Monoclinic CoPdTi2 from first principles

CoPdTi2 was derived from NiTi (P21/m) by replacing 50% of the Ni by Pd in an ordered pattern, then replacing Ni by Co.

How was it computed?
VASP relaxed the cell in PBEsol, with PBE PAW potentials (Ti_sv, Co, Pd), a 500 eV cutoff, Gaussian smearing of 0.1 eV. That geometry also served for r2SCAN (Quantum ESPRESSO) and rMS-RPBEl (VASP).

Computing times, on virtual CPUs of a shared AMD EPYC server
Method | k-points | One run
PBEsol (VASP) | 14×9×8 | not given
r2SCAN (Quantum ESPRESSO) | 14×9×8 | 5.4 min on 16 CPUs
rMS-RPBEl (VASP) | 14×9×8 | not given
RPA@r2SCAN (VASP) | n/a | not given
One run is the wall time to compute the 4-atom cell from scratch, at fixed geometry with those k-points, plus any analysis of its bands, orbitals and charges, which differs between methods. The RPA's time for a cell covers about twenty starts of its program, on the primitive cell and several k-meshes, which count as one run.

The properties listed below are for a state with no moment on Co. The Fermi velocity is from interpolated bands, which at times puts it 10 to 20% too low. rMS-RPBEl is a regularised meta-GGA “made simple”, meant for molecules on metals. The density of states is a broadened average over interpolated bands, and can be 20% or more from the value at the Fermi level itself.

Where are the atoms?
Monoclinic, Pm (No. 6), with a = 2.842 Å, b = 4.199 Å, c = 4.804 Å, β = 99.9°
Ti 1a (0.889, 0, 0.687), 1b (0.104, 1/2, 0.290)
Co 1a (0.555, 0, 0.194)
Pd 1b (0.451, 1/2, 0.829)

What does the calculation predict?
Method | Formation energy (eV/atom) | Volume per atom (Å³) | Density of states at E_F (states/eV per atom) | Mean Fermi velocity (10⁵ m/s)
PBEsol | −0.417 | 14.12 | 0.93 | 2.3
r2SCAN | n/a | n/a | 0.77 | 2.6
rMS-RPBEl | n/a | n/a | 0.79 | 2.5

It has no band gap in PBEsol.

What is known of its stability?
The machine-learned potential MACE-MPA-0 relaxes the crystal into a higher symmetry, or very nearly so. The RPA's numerical error is about 5 meV per atom in a crystal with a clear gap and 15 in one without, or at times three times that, so it doesn't resolve smaller differences. Its formation energies count from magnetic elements whose own energies can be 0.1 to 0.2 eV per atom off. In RPA@r2SCAN (VASP), at the PBEsol geometry and so with some strain energy, this crystal's formation energy from the elements is −0.359 eV/atom.